Relaxed structures: MgMnPd6

Films of MgMnPd6 with (100) faces were cut to different thicknesses. Each has the bulk's composition, and bare surfaces. The in-plane lattice was held at the bulk's, and all atoms relaxed.

The (100) surface of MgMnPd6 (I4mm), 3.9 Å film, spin-polarized, relaxed in PBEsol:
16
Lattice="15.492 0 0 0 3.8855 0 0 0 14.9431" pbc="T T F"
Pd 9.775 0 6.324
Mg 7.716 1.943 6.321
Pd 11.697 1.943 6.403
Pd 5.648 0 6.455
Pd 13.657 0 6.608
Pd 1.954 0 6.735
Pd 0.047 1.943 6.787
Mn 3.839 1.943 6.79
Pd 7.793 0 8.157
Mn 11.585 0 8.153
Pd 9.7 1.943 8.208
Pd 5.911 1.943 8.336
Pd 3.951 0 8.541
Pd 13.394 1.943 8.488
Mg 15.462 0 8.622
Pd 2.029 1.943 8.62

The (100) surface of MgMnPd6 (I4mm), 5.8 Å film, spin-polarized, relaxed in PBEsol:
24
Lattice="15.492 0 0 0 3.8855 0 0 0 16.8859" pbc="T T F"
Pd 1.961 0 6.47
Pd 5.716 0 6.532
Pd 13.581 0 6.541
Pd 0.022 1.943 6.492
Mg 7.748 1.943 6.523
Pd 9.791 0 6.588
Mn 3.84 1.943 6.638
Pd 11.672 1.943 6.592
Mg 0.032 0 8.443
Pd 3.805 0 8.443
Pd 7.757 0 8.443
Mn 11.715 0 8.443
Pd 1.915 1.943 8.443
Pd 5.787 1.943 8.443
Pd 9.714 1.943 8.443
Pd 13.611 1.943 8.443
Mn 3.84 1.943 10.248
Pd 9.791 0 10.298
Pd 13.581 0 10.345
Pd 11.672 1.943 10.294
Pd 1.961 0 10.416
Pd 5.716 0 10.354
Pd 0.022 1.943 10.394
Mg 7.748 1.943 10.363

The (100) surface of MgMnPd6 (I4mm), 7.8 Å film, spin-polarized, relaxed in PBEsol:
32
Lattice="15.492 0 0 0 3.8855 0 0 0 18.8287" pbc="T T F"
Mg 7.726 1.943 6.409
Pd 5.647 0 6.491
Pd 9.833 0 6.504
Pd 1.954 0 6.574
Pd 13.612 0 6.575
Pd 0.037 1.943 6.579
Pd 11.722 1.943 6.58
Mn 3.804 1.943 6.662
Pd 7.755 0 8.281
Mn 11.691 0 8.42
Pd 5.789 1.943 8.392
Pd 9.702 1.943 8.354
Mg 0.016 0 8.517
Pd 3.839 0 8.498
Pd 1.945 1.943 8.544
Pd 13.593 1.943 8.5
Pd 5.847 0 10.329
Pd 9.691 0 10.285
Mg 7.762 1.943 10.312
Pd 11.585 1.943 10.331
Pd 13.535 0 10.436
Mn 3.945 1.943 10.409
Pd 1.956 0 10.475
Pd 0.009 1.943 10.548
Pd 3.976 0 12.249
Mn 11.55 0 12.167
Pd 7.783 0 12.25
Pd 2.087 1.943 12.325
Pd 5.866 1.943 12.254
Pd 9.7 1.943 12.255
Pd 13.393 1.943 12.338
Mg 15.472 0 12.419

The (100) surface of MgMnPd6 (I4mm), 9.7 Å film, spin-polarized, relaxed in PBEsol:
40
Lattice="15.492 0 0 0 3.8855 0 0 0 20.7715" pbc="T T F"
Pd 1.985 0 6.505
Pd 5.717 0 6.505
Pd 0.017 1.943 6.531
Mg 7.749 1.943 6.473
Pd 9.786 0 6.565
Pd 13.561 0 6.554
Mn 3.867 1.943 6.626
Pd 11.662 1.943 6.58
Mg 0.016 0 8.42
Pd 7.759 0 8.386
Mn 11.662 0 8.435
Pd 5.799 1.943 8.432
Pd 9.711 1.943 8.45
Pd 3.862 0 8.46
Pd 1.967 1.943 8.458
Pd 13.554 1.943 8.465
Pd 1.964 0 10.386
Pd 5.802 0 10.386
Pd 9.719 0 10.386
Pd 13.539 0 10.386
Pd 0.015 1.943 10.386
Mn 3.912 1.943 10.386
Mg 7.742 1.943 10.386
Pd 11.62 1.943 10.386
Pd 3.862 0 12.312
Mn 11.662 0 12.336
Pd 1.967 1.943 12.313
Pd 5.799 1.943 12.34
Pd 9.711 1.943 12.322
Pd 13.554 1.943 12.307
Mg 0.016 0 12.352
Pd 7.759 0 12.386
Mn 3.867 1.943 14.145
Pd 9.786 0 14.207
Pd 13.561 0 14.217
Pd 0.017 1.943 14.241
Pd 11.662 1.943 14.192
Pd 1.985 0 14.266
Pd 5.717 0 14.266
Mg 7.749 1.943 14.298
